Relaxed structures: Na3InCl6

In Na3InCl6, one Cl atom in 24 was replaced by S, Br or Te. All runs used one cell of 40 atoms, in which the atoms and the lattice relaxed.

Na3InCl6 (P-31c), relaxed in HSE06:
{"group": "P-31c", "cell": {"a": 6.955, "c": 12.532}, "sites": [["Cl", "12i", 0.0482, 0.3671, 0.37], ["In", "2c", "1/3", "2/3", 0.25], ["Na", "2a", 0, 0, 0.25], ["Na", "4f", "1/3", "2/3", 0.5393]]}

Na3InCl6 (P-31c), relaxed in PBEsol:
{"group": "P-31c", "cell": {"a": 6.904, "c": 12.364}, "sites": [["Cl", "12i", 0.0485, 0.3645, 0.1283], ["In", "2c", "1/3", "2/3", 0.25], ["Na", "2a", 0, 0, 0.25], ["Na", "4f", "1/3", "2/3", 0.5398]]}

Na3InCl6 (P-31c), relaxed in HISS:
{"group": "P-31c", "cell": {"a": 6.925, "c": 12.462}, "sites": [["Cl", "12i", 0.0487, 0.3679, 0.6302], ["In", "2d", "1/3", "2/3", 0.75], ["Na", "2a", 0, 0, 0.25], ["Na", "4f", "1/3", "2/3", 0.0396]]}

S substituting for Cl in Na3InCl6 (P-31c), 1 in 24, spin-polarized, relaxed in HSE06:
40
Lattice="6.9537 -0.0051 0.0337 -3.4812 6.0329 -0.0465 0.1209 -0.1228 25.1847" pbc="T T T"
Na 3.437 2.004 0.39
Cl 2.098 4.072 1.572
S -0.932 2.124 1.717
Cl -1.004 5.783 1.664
In 0.097 3.937 3.125
Na -3.365 5.945 3.216
Cl -1.968 3.988 4.637
Cl 1.152 5.655 4.638
Cl 1.082 2.17 4.717
Na 3.562 1.915 5.862
Na 0.092 3.917 6.769
Cl 2.48 0.186 7.978
Cl 5.595 1.832 7.98
Cl 2.612 3.719 7.973
Na -3.399 5.943 9.416
In 3.557 1.918 9.475
Cl 4.647 0.209 10.995
Cl 1.518 1.831 10.976
Cl 4.488 3.729 10.98
Na 0.07 3.941 12.076
Na 3.54 1.933 13.093
Cl -0.885 2.146 14.219
Cl 2.092 4.035 14.222
Cl -1.031 5.671 14.199
In 0.051 3.958 15.712
Na 7.009 -0.066 15.762
Cl 0.983 2.16 17.234
Cl -1.989 4.058 17.21
Cl 1.137 5.68 17.218
Na 3.518 1.957 18.364
Na 0.032 3.977 19.336
Cl 2.412 0.255 20.503
Cl 5.542 1.872 20.501
Cl 2.566 3.775 20.495
Na 6.994 -0.043 22.03
In 3.506 1.977 21.997
Cl 4.594 0.236 23.492
Cl 1.47 1.894 23.518
Cl 4.471 3.765 23.498
Na 0.034 4.041 24.677

S substituting for Cl in Na3InCl6 (P-31c), 1 in 24, spin-polarized, relaxed in PBEsol:
40
Lattice="6.9012 -0.0028 0.0364 -3.453 5.9841 -0.0502 0.1313 -0.1336 24.8377" pbc="T T T"
Na 3.426 2.003 0.391
Cl 2.106 4.092 1.51
Cl -0.996 5.769 1.643
S -0.918 2.116 1.677
In 0.121 3.91 3.068
Na -3.337 5.91 3.16
Cl -1.968 3.934 4.55
Cl 1.168 5.599 4.604
Cl 1.075 2.137 4.665
Na 3.537 1.888 5.779
Na 0.09 3.877 6.675
Cl 2.444 0.177 7.847
Cl 5.562 1.796 7.848
Cl 2.603 3.7 7.841
In 3.531 1.899 9.346
Na -3.371 5.891 9.283
Cl 1.5 1.795 10.845
Cl 4.446 3.713 10.849
Cl 4.632 0.205 10.865
Na 0.072 3.906 11.905
Na 3.52 1.912 12.923
Cl -0.86 2.106 13.999
Cl 2.091 4.014 14.002
Cl -1.034 5.618 13.982
In 0.059 3.918 15.496
Na 6.962 -0.072 15.551
Cl 0.974 2.117 17.017
Cl -1.974 4.033 16.994
Cl 1.157 5.623 17.004
Na 3.5 1.932 18.109
Na 0.041 3.93 19.079
Cl 2.381 0.242 20.2
Cl 5.517 1.823 20.198
Cl 2.567 3.747 20.193
Na 6.952 -0.053 21.736
In 3.488 1.946 21.696
Cl 4.585 0.218 23.188
Cl 1.459 1.852 23.222
Cl 4.442 3.739 23.192
Na 0.038 3.99 24.346

S substituting for Cl in Na3InCl6 (P-31c), 1 in 24, spin-polarized, relaxed in r2SCAN:
40
Lattice="6.8849 -0.0046 0.0344 -3.4464 5.9752 -0.0463 0.1231 -0.1204 25.0003" pbc="T T T"
Na 3.408 1.992 0.364
Cl 2.107 4.056 1.546
S -0.926 2.098 1.677
Cl -1.002 5.765 1.655
In 0.102 3.901 3.101
Na -3.334 5.891 3.189
Cl -1.97 3.946 4.61
Cl 1.16 5.611 4.628
Cl 1.079 2.124 4.69
Na 3.53 1.891 5.845
Na 0.088 3.879 6.7
Cl 2.441 0.167 7.906
Cl 5.564 1.808 7.911
Cl 2.581 3.703 7.9
Na -3.365 5.885 9.346
In 3.522 1.899 9.409
Cl 4.619 0.193 10.931
Cl 1.481 1.805 10.91
Cl 4.447 3.717 10.915
Na 0.07 3.904 12.009
Na 3.506 1.915 12.981
Cl -0.88 2.105 14.1
Cl 2.095 4.003 14.103
Cl -1.036 5.632 14.081
Na 6.941 -0.064 15.648
In 0.052 3.921 15.598
Cl 0.979 2.118 17.122
Cl -1.99 4.028 17.099
Cl 1.145 5.642 17.107
Na 3.486 1.939 18.25
Na 0.035 3.939 19.179
Cl 2.372 0.239 20.335
Cl 5.512 1.844 20.336
Cl 2.54 3.761 20.329
In 3.473 1.956 21.833
Na 6.928 -0.043 21.873
Cl 4.564 0.212 23.328
Cl 4.438 3.751 23.336
Cl 1.434 1.871 23.361
Na 0.033 3.997 24.526

S substituting for Cl in Na3InCl6 (P-31c), 1 in 24, spin-polarized, relaxed in HISS:
40
Lattice="6.9219 -0.0061 0.0341 -3.4662 6.0062 -0.047 0.1222 -0.1244 25.0415" pbc="T T T"
Na 3.419 1.991 0.391
Cl 2.078 4.048 1.567
S -0.936 2.111 1.712
Cl -0.999 5.749 1.659
In 0.089 3.917 3.108
Na -3.354 5.911 3.199
Cl -1.954 3.974 4.618
Cl 1.14 5.627 4.607
Cl 1.075 2.164 4.684
Na 3.547 1.904 5.825
Na 0.091 3.903 6.735
Cl 2.473 0.189 7.936
Cl 5.567 1.826 7.94
Cl 2.6 3.698 7.931
In 3.542 1.91 9.423
Na -3.384 5.918 9.362
Cl 4.623 0.211 10.931
Cl 1.516 1.824 10.911
Cl 4.467 3.709 10.916
Na 0.071 3.924 12.004
Na 3.525 1.924 13.023
Cl -0.88 2.14 14.14
Cl 2.08 4.013 14.144
Cl -1.022 5.642 14.121
In 0.052 3.939 15.622
Na 6.979 -0.068 15.673
Cl 0.979 2.154 17.133
Cl -1.974 4.037 17.109
Cl 1.13 5.65 17.117
Na 3.505 1.945 18.254
Na 0.036 3.957 19.228
Cl 2.409 0.255 20.388
Cl 5.517 1.862 20.386
Cl 2.559 3.752 20.379
Na 6.966 -0.046 21.903
In 3.494 1.966 21.869
Cl 4.574 0.238 23.356
Cl 1.469 1.887 23.377
Cl 4.452 3.742 23.362
Na 0.037 4.017 24.529

Br substituting for Cl in Na3InCl6 (P-31c), 1 in 24, relaxed in HSE06:
40
Lattice="6.9691 -0.0082 0.0192 -3.4917 6.0469 -0.0256 0.0689 -0.0659 25.1366" pbc="T T T"
Na 3.33 2.003 0.44
Br -0.951 2.102 1.574
Cl 2.062 4.129 1.641
Cl -1.072 5.733 1.674
In 0.045 3.997 3.153
Na -3.42 5.95 3.236
Cl 1.01 2.195 4.663
Cl -1.971 4.07 4.692
Cl 1.125 5.699 4.676
Na 3.533 1.963 5.821
Na 0.056 3.978 6.797
Cl 2.446 0.244 7.947
Cl 2.593 3.77 7.941
Cl 5.57 1.873 7.952
In 3.533 1.966 9.448
Na -3.441 6.003 9.42
Cl 1.495 1.886 10.948
Cl 4.47 3.776 10.948
Cl 4.623 0.251 10.958
Na 0.042 3.991 12.064
Na 3.525 1.973 13.072
Cl -0.904 2.188 14.191
Cl 2.073 4.078 14.193
Cl -1.056 5.714 14.183
Na 0.04 -0.03 15.701
In 0.034 3.997 15.691
Cl 0.973 2.195 17.202
Cl -2.004 4.093 17.189
Cl 1.121 5.721 17.194
Na 3.515 1.984 18.334
Na 0.025 4.009 19.317
Cl 2.57 3.802 20.448
Cl 2.416 0.274 20.457
Cl 5.547 1.898 20.47
Na 6.991 -0.032 21.983
In 3.506 1.999 21.96
Cl 4.583 0.268 23.472
Cl 1.456 1.921 23.455
Cl 4.441 3.797 23.471
Na 0.024 4.035 24.606

Br substituting for Cl in Na3InCl6 (P-31c), 1 in 24, relaxed in PBEsol:
40
Lattice="6.9168 -0.0088 0.0184 -3.466 6.0029 -0.0273 0.0662 -0.0756 24.7762" pbc="T T T"
Na 3.306 1.992 0.445
Br -0.928 2.067 1.524
Cl 2.05 4.127 1.584
Cl -1.09 5.69 1.625
In 0.042 3.965 3.103
Na -3.398 5.904 3.191
Cl 0.995 2.16 4.611
Cl -1.967 4.046 4.646
Cl 1.136 5.654 4.632
Na 3.506 1.941 5.728
Na 0.055 3.944 6.707
Cl 2.406 0.237 7.812
Cl 5.538 1.836 7.815
Cl 2.584 3.752 7.804
In 3.506 1.946 9.312
Na -3.418 5.953 9.283
Cl 4.606 0.245 10.824
Cl 1.475 1.847 10.812
Cl 4.425 3.759 10.812
Na 0.042 3.955 11.88
Na 3.497 1.953 12.896
Cl -0.887 2.149 13.966
Cl 2.064 4.06 13.968
Cl -1.067 5.664 13.956
Na 0.04 -0.036 15.477
In 0.032 3.962 15.466
Cl 0.952 2.158 16.977
Cl -1.999 4.072 16.963
Cl 1.132 5.67 16.968
Na 3.487 1.961 18.059
Na 0.023 3.974 19.051
Cl 2.377 0.268 20.146
Cl 2.562 3.781 20.132
Cl 5.512 1.86 20.154
In 3.479 1.978 21.644
Na 6.935 -0.04 21.668
Cl 1.434 1.885 23.133
Cl 4.563 0.263 23.156
Cl 4.394 3.778 23.158
Na 0.022 3.999 24.239

Br substituting for Cl in Na3InCl6 (P-31c), 1 in 24, relaxed in r2SCAN:
40
Lattice="6.9028 -0.0087 0.0181 -3.4589 5.9912 -0.0256 0.0645 -0.0685 24.9346" pbc="T T T"
Na 3.299 1.985 0.423
Br -0.95 2.06 1.549
Cl 2.058 4.102 1.607
Cl -1.083 5.697 1.645
In 0.042 3.959 3.126
Na -3.392 5.895 3.211
Cl 1.007 2.151 4.637
Cl -1.976 4.033 4.671
Cl 1.132 5.66 4.657
Na 3.499 1.939 5.789
Na 0.055 3.938 6.729
Cl 2.405 0.222 7.869
Cl 5.54 1.844 7.872
Cl 2.564 3.753 7.862
Na -3.41 5.944 9.345
In 3.5 1.944 9.372
Cl 4.596 0.23 10.886
Cl 1.459 1.857 10.875
Cl 4.432 3.76 10.875
Na 0.041 3.95 11.98
Na 3.489 1.953 12.955
Cl -0.901 2.143 14.063
Cl 2.073 4.046 14.065
Cl -1.064 5.674 14.053
Na 0.039 -0.03 15.575
In 0.031 3.959 15.565
Cl 0.965 2.152 17.079
Cl -2.01 4.061 17.066
Cl 1.127 5.681 17.07
Na 3.479 1.964 18.198
Na 0.022 3.972 19.15
Cl 2.372 0.258 20.277
Cl 5.514 1.873 20.289
Cl 2.54 3.787 20.266
Na 6.921 -0.033 21.805
In 3.47 1.98 21.781
Cl 4.549 0.249 23.293
Cl 1.416 1.898 23.274
Cl 4.4 3.782 23.298
Na 0.02 3.996 24.421

Br substituting for Cl in Na3InCl6 (P-31c), 1 in 24, relaxed in HISS:
40
Lattice="6.9373 -0.0058 0.0184 -3.4737 6.0183 -0.0263 0.0659 -0.071 24.982" pbc="T T T"
Na 3.318 1.992 0.443
Br -0.941 2.098 1.568
Cl 2.048 4.108 1.63
Cl -1.067 5.701 1.66
In 0.046 3.979 3.135
Na -3.405 5.919 3.215
Cl 1.006 2.185 4.627
Cl 1.124 5.672 4.65
Cl -1.961 4.039 4.659
Na 3.516 1.95 5.781
Na 0.056 3.957 6.757
Cl 2.437 0.243 7.902
Cl 5.544 1.865 7.904
Cl 2.582 3.745 7.892
In 3.519 1.955 9.389
Na -3.425 5.97 9.361
Cl 4.598 0.249 10.889
Cl 1.494 1.873 10.877
Cl 4.452 3.752 10.878
Na 0.044 3.968 11.985
Na 3.508 1.964 12.997
Cl -0.901 2.18 14.107
Cl 2.059 4.058 14.109
Cl -1.046 5.683 14.096
Na 0.039 -0.031 15.605
In 0.034 3.977 15.594
Cl 0.966 2.188 17.094
Cl -1.993 4.067 17.08
Cl 1.115 5.69 17.084
Na 3.497 1.973 18.216
Na 0.024 3.991 19.204
Cl 2.405 0.277 20.338
Cl 5.517 1.893 20.344
Cl 2.557 3.78 20.324
Na 6.954 -0.03 21.848
In 3.49 1.99 21.823
Cl 4.549 0.267 23.322
Cl 1.455 1.909 23.304
Cl 4.418 3.777 23.325
Na 0.023 4.011 24.445

Te substituting for Cl in Na3InCl6 (P-31c), 1 in 24, spin-polarized, relaxed in HSE06:
40
Lattice="6.9827 -0.0183 0.1047 -3.5073 6.0732 -0.1082 0.3752 -0.2294 25.3485" pbc="T T T"
Na 3.188 1.993 0.281
Te -0.866 1.913 1.576
Cl -0.824 5.807 1.718
Cl 2.376 4.054 1.752
In 0.298 3.887 3.183
Na -3.137 5.827 3.419
Cl 1.302 5.609 4.733
Cl 1.275 2.115 4.824
Cl -1.758 3.93 4.769
Na 3.741 1.844 5.99
Na 0.268 3.862 6.855
Cl 2.666 0.11 8.117
Cl 5.784 1.756 8.137
Cl 2.786 3.652 8.101
Na -3.265 5.915 9.457
In 3.733 1.853 9.606
Cl 4.816 0.151 11.147
Cl 1.682 1.771 11.095
Cl 4.653 3.676 11.111
Na 0.214 3.905 12.128
Na 3.696 1.888 13.212
Cl -0.757 2.121 14.292
Cl 2.23 4.008 14.312
Cl -0.898 5.654 14.256
In 0.173 3.941 15.774
Na 7.171 -0.117 15.909
Cl 1.092 2.146 17.315
Cl -1.882 4.054 17.258
Cl 1.249 5.67 17.288
Na 3.635 1.929 18.429
Na 0.124 3.978 19.388
Cl 2.5 0.238 20.584
Cl 5.647 1.847 20.614
Cl 2.66 3.759 20.567
In 3.59 1.962 22.071
Na 7.093 -0.082 22.155
Cl 4.646 0.185 23.567
Cl 1.541 1.891 23.598
Cl 4.535 3.749 23.583
Na 0.035 4.06 24.731

Te substituting for Cl in Na3InCl6 (P-31c), 1 in 24, spin-polarized, relaxed in PBEsol:
40
Lattice="6.9142 -0.0461 0.097 -3.4971 6.0403 -0.1109 0.3494 -0.2601 25.0085" pbc="T T T"
Na 3.14 1.992 0.271
Te -0.889 1.861 1.516
Cl 2.236 4.087 1.606
Cl -0.89 5.798 1.699
In 0.215 3.85 3.125
Na -3.163 5.787 3.356
Cl -1.811 3.912 4.727
Cl 1.255 5.56 4.661
Cl 1.218 2.091 4.751
Na 3.662 1.79 5.905
Na 0.23 3.826 6.761
Cl 2.593 0.077 7.982
Cl 5.709 1.691 7.997
Cl 2.73 3.605 7.967
Na -3.285 5.866 9.327
In 3.669 1.807 9.474
Cl 4.765 0.119 11.013
Cl 1.629 1.71 10.968
Cl 4.57 3.635 10.973
Na 0.189 3.85 11.965
Na 3.639 1.841 13.042
Cl -0.928 5.582 14.042
Cl -0.757 2.061 14.082
Cl 2.2 3.965 14.091
Na 0.195 -0.122 15.599
In 0.155 3.885 15.565
Cl -1.888 4.023 17.049
Cl 1.061 2.089 17.104
Cl 1.245 5.599 17.076
Na 3.596 1.865 18.179
Na 0.117 3.926 19.144
Cl 2.458 0.199 20.286
Cl 5.608 1.759 20.311
Cl 2.65 3.705 20.262
In 3.562 1.909 21.771
Na 7.03 -0.143 21.868
Cl 4.618 0.142 23.267
Cl 1.502 1.837 23.291
Cl 4.498 3.69 23.283
Na 0.084 4.003 24.439

Te substituting for Cl in Na3InCl6 (P-31c), 1 in 24, spin-polarized, relaxed in r2SCAN:
40
Lattice="6.9078 -0.0232 0.0971 -3.474 6.0253 -0.1067 0.3463 -0.2395 25.1716" pbc="T T T"
Na 3.14 1.981 0.242
Te -0.905 1.879 1.551
Cl 2.318 4.031 1.694
Cl -0.852 5.8 1.718
In 0.258 3.849 3.167
Na -3.134 5.779 3.386
Cl 1.285 5.565 4.718
Cl 1.247 2.074 4.798
Cl -1.788 3.903 4.762
Na 3.687 1.811 5.969
Na 0.248 3.827 6.799
Cl 2.606 0.085 8.046
Cl 2.733 3.631 8.029
Cl 5.73 1.725 8.064
Na -3.25 5.859 9.395
In 3.677 1.828 9.539
Cl 1.625 1.739 11.031
Cl 4.592 3.658 11.043
Cl 4.767 0.127 11.081
Na 0.2 3.865 12.066
Na 3.641 1.861 13.102
Cl -0.916 5.611 14.139
Cl -0.767 2.073 14.178
Cl 2.217 3.971 14.193
In 0.159 3.899 15.663
Na 7.087 -0.128 15.791
Cl -1.895 4.023 17.149
Cl 1.073 2.099 17.205
Cl 1.244 5.627 17.177
Na 3.59 1.899 18.312
Na 0.114 3.939 19.238
Cl 2.449 0.216 20.412
Cl 5.607 1.808 20.445
Cl 2.628 3.74 20.393
In 3.548 1.937 21.902
Na 7.013 -0.1 21.997
Cl 4.595 0.15 23.396
Cl 1.486 1.872 23.424
Cl 4.492 3.722 23.423
Na 0.054 4.02 24.602

Te substituting for Cl in Na3InCl6 (P-31c), 1 in 24, spin-polarized, relaxed in HISS:
40
Lattice="6.9517 -0.0184 0.1065 -3.4919 6.0484 -0.1094 0.382 -0.2313 25.2094" pbc="T T T"
Na 3.174 1.98 0.287
Te -0.861 1.903 1.569
Cl -0.809 5.776 1.719
Cl 2.373 4.033 1.756
In 0.304 3.869 3.164
Na -3.117 5.8 3.408
Cl -1.733 3.911 4.743
Cl 1.298 5.583 4.706
Cl 1.279 2.112 4.794
Na 3.736 1.835 5.954
Na 0.275 3.85 6.822
Cl 2.665 0.115 8.077
Cl 5.762 1.755 8.099
Cl 2.781 3.634 8.06
Na -3.245 5.893 9.404
In 3.722 1.847 9.554
Cl 1.683 1.767 11.032
Cl 4.636 3.658 11.049
Cl 4.795 0.154 11.084
Na 0.218 3.89 12.057
Na 3.683 1.88 13.144
Cl -0.751 2.115 14.214
Cl 2.219 3.988 14.236
Cl -0.887 5.627 14.179
In 0.174 3.923 15.686
Na 7.141 -0.118 15.823
Cl 1.087 2.14 17.215
Cl -1.868 4.034 17.157
Cl 1.241 5.642 17.189
Na 3.62 1.918 18.325
Na 0.124 3.959 19.284
Cl 2.493 0.237 20.471
Cl 5.619 1.838 20.501
Cl 2.648 3.735 20.456
In 3.575 1.95 21.948
Na 7.063 -0.085 22.034
Cl 4.623 0.183 23.431
Cl 4.517 3.725 23.448
Cl 1.542 1.881 23.465
Na 0.032 4.04 24.583
